Relaxed structures: HfTiN2

Biaxial strain was applied to HfTiN2 in the (001) plane. Positive strain is tensile. The atoms and the rest of the lattice relaxed, so that the only stress is the imposed one.

HfTiN2 (P4/mmm), -1.5% biaxial strain in the (001) plane, relaxed in PBEsol (VASP):
{"group": "P4/mmm", "cell": {"a": 3.049, "c": 4.39}, "sites": [["Hf", "1a", 0, 0, 0], ["N", "1b", 0, 0, 0.5], ["N", "1c", 0.5, 0.5, 0], ["Ti", "1d", 0.5, 0.5, 0.5]]}

HfTiN2 (P4/mmm), +1.5% biaxial strain in the (001) plane, relaxed in PBEsol (VASP):
{"group": "P4/mmm", "cell": {"a": 3.142, "c": 4.332}, "sites": [["Hf", "1a", 0, 0, 0], ["N", "1b", 0, 0, 0.5], ["N", "1c", 0.5, 0.5, 0], ["Ti", "1d", 0.5, 0.5, 0.5]]}

HfTiN2 (P4/mmm), +3% biaxial strain in the (001) plane, relaxed in PBEsol (VASP):
{"group": "P4/mmm", "cell": {"a": 3.189, "c": 4.31}, "sites": [["Hf", "1a", 0, 0, 0], ["N", "1b", 0, 0, 0.5], ["N", "1c", 0.5, 0.5, 0], ["Ti", "1d", 0.5, 0.5, 0.5]]}

HfTiN2 (P4/mmm), +3% biaxial strain in the (001) plane, other dimensions held, relaxed in PBEsol (VASP):
{"group": "P4/mmm", "cell": {"a": 3.189, "c": 4.361}, "sites": [["Hf", "1a", 0, 0, 0], ["N", "1b", 0, 0, 0.5], ["N", "1c", 0.5, 0.5, 0], ["Ti", "1d", 0.5, 0.5, 0.5]]}
